Crystal record: Hg2SiSe3S (P1)

Hg2SiSe3S was built from Hg2SiS4 (I-4) by replacing 75% of the S by Se in an ordered pattern.

The geometry is from r2SCAN (our DFT code, 500 eV cutoff). Single-point runs followed with the hybrid HSE06 (our DFT code) and TASK (GPAW). Values from PBEsol (our DFT code) follow a separate relaxation.

Computing times, on virtual CPUs of a shared AMD EPYC server
Method | k-points | One run
r2SCAN (our DFT code) | 6×6×6 | 3.4 min on 1 CPU
PBEsol (our DFT code) | 6×6×6 | 2 min on 1 CPU
TASK (GPAW) | 6×6×6 | not given
LMBJ (VASP) | 6×6×6 | not given
HSE06 (our DFT code) | 4×4×4 | 84 s on 2 CPUs
r2SCANh (our DFT code) | 4×4×4 | 1.8 min on 2 CPUs
One run is the wall time to compute the 7-atom cell from scratch, at fixed geometry with those k-points, plus any analysis of its bands, orbitals and charges, which differs between methods.

Spin-orbit coupling is left out of the properties listed below, though the crystal holds Hg. The formation energy's elemental references include the S8 molecule.

The crystal is triclinic (P1). Its primitive cell in POSCAR format:
Hg2SiSe3S
1.0
-2.8711 2.8567 5.6682
2.7981 -2.828 5.6181
2.852 2.8088 -5.6541
Si Se S Hg
1 3 1 2
Direct
0.4898 0.4912 0.9889
0.4395 0.8803 0.0694
0.8114 0.3801 0.939
0.6181 0.5545 0.4333
0.1426 0.1861 0.565
0.9984 0.9999 0.9965
0.2503 0.7579 0.5079

Si has 1 S at 2.13 and 3 Se at 2.29 to 2.30 Å; Hg has 1 S at 2.61 to 2.65 and 3 Se at 2.66 to 2.69 Å.

Property | Method and value
Band gap (eV) | r2SCAN gives 1.18, HSE06 gives 1.68, PBEsol gives 0.82, TASK gives 1.82
Formation energy (eV/atom) | r2SCAN gives −0.398, PBEsol gives −0.336
Volume per atom (Å³) | r2SCAN gives 25.80, PBEsol gives 24.78
Mean static permittivity | r2SCAN gives 16.7
Bulk modulus (GPa) | PBEsol gives 35
Harmonic-mean electron mass (m_e) | r2SCAN gives 0.168, PBEsol gives 0.120
Harmonic-mean hole mass (m_e) | r2SCAN gives 0.69, PBEsol gives 0.63

In r2SCAN the gap is indirect; the valence edge is mainly Se p; the conduction edge is mainly Hg s and Se p.

At 0 K, r2SCAN finds no imaginary vibration at the zone centre.